Relaxed structures: In8P4As3Sb

One point defect at a time was put into In8P4As3Sb: In vacancy (site 3 of 8); In vacancy (site 6 of 8). The perfect cell has 32 atoms. Its lattice was held, and the atoms relaxed.

In8P4As3Sb (Cm), relaxed in r2SCAN:
{"group": "Cm", "cell": {"a": 28.125, "b": 4.287, "c": 7.422, "beta": 95.02}, "sites": [["As", "2a", 0.1233, 0, 0.3777], ["As", "2a", 0.2515, 0.5, 0.2548], ["As", "2a", 0.3744, 0, 0.1229], ["In", "2a", 0.0881, 0.5, 0.5198], ["In", "2a", 0.0884, 0, 0.0415], ["In", "2a", 0.2184, 0, 0.4111], ["In", "2a", 0.2264, 0.5, 0.9025], ["In", "2a", 0.3453, 0, 0.7721], ["In", "2a", 0.3457, 0.5, 0.2912], ["In", "2a", 0.4684, 0, 0.1553], ["In", "2a", 0.4689, 0.5, 0.6567], ["P", "2a", 0.2537, 0, 0.7454], ["P", "2a", 0.3769, 0.5, 0.6273], ["P", "2a", 0.4968, 0, 0.4974], ["P", "2a", 0.4973, 0.5, 0.0004], ["Sb", "2a", 0.1266, 0.5, 0.874]]}

In8P4As3Sb (Cm), relaxed in PBEsol:
{"group": "Cm", "cell": {"a": 27.999, "b": 4.268, "c": 7.388, "beta": 95.01}, "sites": [["As", "2a", 0.1257, 0.5, 0.8775], ["As", "2a", 0.2484, 0, 0.7451], ["As", "2a", 0.3768, 0.5, 0.6219], ["In", "2a", 0.0312, 0, 0.3432], ["In", "2a", 0.0316, 0.5, 0.8448], ["In", "2a", 0.1541, 0, 0.7082], ["In", "2a", 0.1547, 0.5, 0.2285], ["In", "2a", 0.2732, 0, 0.0977], ["In", "2a", 0.2816, 0.5, 0.5888], ["In", "2a", 0.4118, 0.5, 0.9581], ["In", "2a", 0.4123, 0, 0.4801], ["P", "2a", 0.0028, 0, 0.9998], ["P", "2a", 0.0034, 0.5, 0.5026], ["P", "2a", 0.1231, 0, 0.3724], ["P", "2a", 0.2463, 0.5, 0.2549], ["Sb", "2a", 0.3731, 0, 0.1265]]}

In8P4As3Sb (Cm), relaxed in r2SCAN+D4:
{"group": "Cm", "cell": {"a": 28.03, "b": 4.273, "c": 7.396, "beta": 95.02}, "sites": [["As", "2a", 0.1233, 0, 0.3778], ["As", "2a", 0.2515, 0.5, 0.2549], ["As", "2a", 0.3744, 0, 0.1228], ["In", "2a", 0.0881, 0.5, 0.5199], ["In", "2a", 0.0884, 0, 0.0414], ["In", "2a", 0.2183, 0, 0.4111], ["In", "2a", 0.2265, 0.5, 0.9025], ["In", "2a", 0.3454, 0, 0.7719], ["In", "2a", 0.3457, 0.5, 0.2913], ["In", "2a", 0.4683, 0, 0.1553], ["In", "2a", 0.4689, 0.5, 0.6567], ["P", "2a", 0.2537, 0, 0.7453], ["P", "2a", 0.3769, 0.5, 0.6274], ["P", "2a", 0.4968, 0, 0.4974], ["P", "2a", 0.4972, 0.5, 0.0004], ["Sb", "2a", 0.1267, 0.5, 0.874]]}

A neutral In vacancy (site 3 of 8) in In8P4As3Sb (Cm), 32-atom cell, relaxed in r2SCAN:
31
Lattice="-0.6518 -4.2874 7.3932 0.6518 -4.2874 -7.3932 14.0627 2.1437 0.0043" pbc="T T T"
In 1.404 -4.292 -4.846
P 3.945 -4.22 -4.699
In 11.965 -4.275 -3.825
P 0.441 -2.146 -3.689
In 8.107 -2.14 -3.124
As 10.805 -2.136 -2.799
In 4.492 -4.347 -2.202
As 7.139 -4.275 -1.871
In 1.042 -2.151 -1.155
In 1.106 -6.433 -1.137
As 3.661 -2.154 -0.915
As 3.702 -6.441 -0.728
In 11.655 -6.424 -0.316
In 11.636 -2.14 -0.317
P 0.098 -4.296 0.002
P 0.112 -0.001 0
In 7.516 -4.352 0.76
In 7.519 0.072 0.761
Sb 10.369 -4.29 0.936
Sb 10.375 0.013 0.939
In 4.15 -2.148 1.732
P 6.531 -6.427 1.879
P 6.747 -2.141 1.874
In 0.75 -4.284 2.547
P 3.292 -4.361 2.699
In 11.308 -4.287 3.56
P -0.207 -2.142 3.724
In 7.478 -2.142 4.355
As 10.172 -2.14 4.593
In 3.84 -4.247 5.194
As 6.486 -4.296 5.524

A neutral In vacancy (site 3 of 8) in In8P4As3Sb (Cm), 32-atom cell, relaxed in PBEsol:
31
Lattice="-0.6485 -4.2681 7.3591 0.6485 -4.2681 -7.3591 13.9995 2.134 0.0051" pbc="T T T"
In 1.43 -4.269 -4.822
P 3.969 -4.147 -4.705
In 11.941 -4.25 -3.808
P 0.455 -2.136 -3.674
In 8.044 -2.131 -3.141
As 10.74 -2.128 -2.803
In 4.454 -4.353 -2.2
As 7.097 -4.255 -1.861
In 1.129 -6.4 -1.121
In 1.047 -2.144 -1.147
As 3.662 -2.147 -0.905
As 3.72 -6.412 -0.642
In 11.616 -6.393 -0.317
In 11.575 -2.131 -0.322
P 0.095 -4.278 0.004
P 0.125 0.001 0.005
In 7.452 -4.351 0.769
In 7.462 0.086 0.768
Sb 10.3 -4.276 0.932
Sb 10.312 0.02 0.94
In 4.112 -2.139 1.752
P 6.379 -6.402 1.858
P 6.708 -2.132 1.864
In 0.773 -4.264 2.534
P 3.312 -4.396 2.656
In 11.273 -4.27 3.54
P -0.171 -2.129 3.712
In 7.444 -2.132 4.332
As 10.132 -2.126 4.564
In 3.803 -4.206 5.161
As 6.447 -4.277 5.498

A neutral In vacancy (site 3 of 8) in In8P4As3Sb (Cm), 32-atom cell, relaxed in r2SCAN+D4:
31
Lattice="-0.6496 -4.2727 7.3672 0.6496 -4.2727 -7.3672 14.0151 2.1364 0.0043" pbc="T T T"
In 1.409 -4.274 -4.83
P 3.944 -4.188 -4.692
In 11.934 -4.259 -3.811
P 0.443 -2.138 -3.677
In 8.073 -2.134 -3.12
As 10.763 -2.13 -2.795
In 4.476 -4.336 -2.198
As 7.115 -4.262 -1.861
In 1.042 -2.143 -1.151
In 1.113 -6.408 -1.131
As 3.654 -2.146 -0.912
As 3.7 -6.417 -0.703
In 11.621 -6.402 -0.317
In 11.595 -2.134 -0.319
P 0.097 -4.281 0.001
P 0.116 0.002 0
In 7.476 -4.348 0.764
In 7.483 0.078 0.763
Sb 10.322 -4.278 0.934
Sb 10.331 0.013 0.939
In 4.135 -2.139 1.728
P 6.465 -6.409 1.875
P 6.724 -2.135 1.869
In 0.754 -4.269 2.536
P 3.29 -4.362 2.678
In 11.273 -4.274 3.546
P -0.195 -2.132 3.711
In 7.454 -2.136 4.341
As 10.139 -2.132 4.575
In 3.825 -4.226 5.172
As 6.464 -4.282 5.507

A neutral In vacancy (site 6 of 8) in In8P4As3Sb (Cm), 32-atom cell, relaxed in r2SCAN:
31
Lattice="-0.6518 -4.2874 7.3932 0.6518 -4.2874 -7.3932 14.0627 2.1437 0.0043" pbc="T T T"
In 1.396 -4.285 -4.847
P 3.929 -4.291 -4.544
In 11.958 -4.283 -3.82
P 0.405 -2.156 -3.678
In 8.07 -2.237 -2.984
As 10.786 -2.158 -2.786
As 6.767 -4.287 -1.909
In 1.127 -6.412 -1.155
In 1.114 -2.166 -1.161
As 3.748 -6.256 -0.971
As 3.738 -2.327 -0.97
In 11.696 -6.416 -0.33
In 11.658 -2.142 -0.316
P 0.118 -4.292 -0.003
P 0.158 0.002 -0.021
In 7.532 -4.285 0.627
In 7.58 0.005 0.726
Sb 10.377 -4.29 0.912
Sb 10.417 0.017 0.931
In 4.175 -6.467 1.675
In 4.17 -2.117 1.676
P 6.755 -6.418 1.896
P 6.754 -2.15 1.893
In 0.694 -4.296 2.553
P 3.256 -4.295 2.787
In 11.254 -4.29 3.566
P -0.21 -2.139 3.719
In 7.421 -2.049 4.406
As 10.138 -2.127 4.6
In 3.838 -4.293 5.317
As 6.494 -4.286 5.51

A neutral In vacancy (site 6 of 8) in In8P4As3Sb (Cm), 32-atom cell, relaxed in PBEsol:
31
Lattice="-0.6485 -4.2681 7.3591 0.6485 -4.2681 -7.3591 13.9995 2.134 0.0051" pbc="T T T"
In 1.414 -4.264 -4.823
P 3.937 -4.271 -4.467
In 11.916 -4.264 -3.795
P 0.399 -2.15 -3.665
In 7.999 -2.257 -2.953
As 10.713 -2.157 -2.77
As 6.573 -4.267 -1.899
In 1.16 -6.375 -1.156
In 1.141 -2.167 -1.166
As 3.786 -6.169 -0.996
As 3.771 -2.376 -0.997
In 11.683 -6.383 -0.332
In 11.619 -2.136 -0.318
P 0.133 -4.275 -0.005
P 0.202 0.002 -0.026
In 7.474 -4.264 0.605
In 7.539 0.008 0.731
Sb 10.314 -4.278 0.903
Sb 10.374 0.024 0.928
In 4.148 -6.451 1.656
In 4.142 -2.095 1.657
P 6.719 -6.387 1.896
P 6.719 -2.139 1.893
In 0.699 -4.28 2.542
P 3.251 -4.276 2.772
In 11.191 -4.271 3.553
P -0.195 -2.128 3.7
In 7.355 -2.007 4.404
As 10.073 -2.11 4.586
In 3.808 -4.274 5.305
As 6.459 -4.265 5.488

A neutral In vacancy (site 6 of 8) in In8P4As3Sb (Cm), 32-atom cell, relaxed in r2SCAN+D4:
31
Lattice="-0.6496 -4.2727 7.3672 0.6496 -4.2727 -7.3672 14.0151 2.1364 0.0043" pbc="T T T"
In 1.398 -4.269 -4.826
P 3.923 -4.275 -4.505
In 11.92 -4.268 -3.806
P 0.443 -6.402 -3.661
P 0.401 -2.148 -3.665
In 8.036 -2.238 -2.971
As 10.742 -2.153 -2.777
As 6.707 -4.274 -1.908
In 1.134 -6.386 -1.152
In 1.12 -2.159 -1.158
As 3.749 -6.218 -0.973
As 3.737 -2.333 -0.973
In 11.668 -6.394 -0.331
In 11.623 -2.138 -0.319
P 0.122 -4.276 -0.002
P 0.17 0.004 -0.02
In 7.496 -4.272 0.615
In 7.55 0.004 0.723
Sb 10.333 -4.279 0.907
Sb 10.38 0.018 0.927
In 4.157 -6.448 1.669
In 4.153 -2.105 1.67
P 6.731 -6.397 1.89
P 6.731 -2.144 1.888
In 0.692 -4.281 2.545
P 3.246 -4.279 2.778
In 11.212 -4.276 3.553
In 7.391 -2.035 4.394
As 10.099 -2.119 4.585
In 3.824 -4.277 5.302
As 6.472 -4.273 5.488
